Tetragonal Y12AlSn3 from first principles

This crystal was modelled from La12AlSn3 (P4/mmm) by replacing La by Y.

How was it computed?
We optimised the atoms and lattice with plane-wave r2SCAN in VASP, keeping the symmetry. We then ran the hybrid HSE06 (VASP) on the result. For comparison we relaxed it with PBEsol (VASP) and the machine-learned potential MACE-MPA-0.

Computing times, on virtual CPUs of a shared Intel Xeon server
Method | k-points | One run
r2SCAN (VASP) | 7×7×2 | 5.3 min on 16 CPUs
PBEsol (VASP) | 7×7×2 | 4.1 min on 16 CPUs
HSE06 (VASP) | 6×6×2 | 89 min on 16 CPUs
MACE-MPA-0 | n/a | under 1 s on 1 CPU
One run is the wall time to compute the 16-atom cell from scratch, at fixed geometry with those k-points, plus any analysis of its bands, orbitals and charges, which differs between methods. HSE06 (VASP) takes its exact exchange from every second k-point along each axis.

HSE06 tends to make a metal's bands too wide and its moments too large, so a GGA is often nearer to measurement. The density of states is a broadened average over interpolated bands, and can be 20% or more from the value at the Fermi level itself.

Where are the atoms?
data_Y12AlSn3
_symmetry_space_group_name_H-M 'P4/mmm'
_symmetry_Int_Tables_number 123
_cell_length_a 4.821
_cell_length_b 4.821
_cell_length_c 19.291
_cell_angle_alpha 90
_cell_angle_beta 90
_cell_angle_gamma 90
loop_
_atom_site_label
_atom_site_fract_x
_atom_site_fract_y
_atom_site_fract_z
Al1 0.5 0.5 0
Sn1 0.5 0.5 0.5
Sn2 0.5 0.5 0.2487
Y1 0 0 0
Y2 0 0 0.5
Y3 0 0 0.2486
Y4 0 0.5 0.1222
Y5 0 0.5 0.3742

What is known of its stability?
At 0 K, MACE-MPA-0 finds no imaginary vibration in a supercell of 64 atoms.

What does the calculation predict?
Formation energy (eV/atom): r2SCAN gives −0.386, PBEsol gives −0.408, MACE-MPA-0 gives −0.367
Volume per atom (Å³): r2SCAN gives 28.02, PBEsol gives 26.65, MACE-MPA-0 gives 28.57
Bulk modulus (GPa): MACE-MPA-0 gives 43
Density of states within 0.4 eV of E_F (states/eV per atom): r2SCAN gives 1.27, HSE06 gives 1.06, PBEsol gives 1.20

It has no band gap in r2SCAN, and the states at the Fermi level are mainly Y d. It has none in HSE06 either. The hybrid HSE12 in the program VASP has no result, as it failed a test of convergence.